Relaxed structures: SnSe2

In a sheet of SnSe2, a fraction x of the Se atoms was replaced by S. Every composition used one cell of 9 atoms with 6 of these sites, and the atoms and the in-plane lattice relaxed.

A sheet of Sn3Se5S, relaxed in PBEsol (VASP):
9
Lattice="0 6.5416 0 -5.6652 -3.2708 0 0 0 16.1748" pbc="T T F"
Se -1.888 1.09 6.474
Se 0 4.361 6.474
S -3.777 -2.181 6.631
Sn -5.644 -3.259 8.07
Sn -3.777 -0.025 8.07
Sn -1.91 3.283 8.07
Se -1.88 -1.085 9.665
Se -3.777 2.171 9.665
Se -0.008 2.185 9.665

A sheet of SnSeS, relaxed in PBEsol (VASP):
9
Lattice="0 6.4487 0 -5.5848 -3.2244 0 0 0 16.12" pbc="T T F"
Se -5.577 1.08 6.467
Se -1.869 1.08 6.467
S -3.723 4.291 6.627
Sn -3.723 -0.043 8.077
Sn 0 0.022 8.077
Sn -1.862 3.246 8.077
S -1.854 -1.071 9.53
S -0.007 2.153 9.53
Se -3.723 2.14 9.689

A sheet of Sn3SeS5, relaxed in PBEsol (VASP):
9
Lattice="0 6.3573 0 -5.5056 -3.1787 0 0 0 16.0652" pbc="T T F"
S -3.664 -2.115 6.547
S -1.835 1.052 6.547
S -0.007 4.242 6.547
Sn -5.489 -3.169 8.015
Sn -3.687 0.009 8.015
Sn -1.835 3.16 8.015
S -3.67 2.119 9.481
S 0 2.119 9.481
Se -1.835 -1.06 9.643
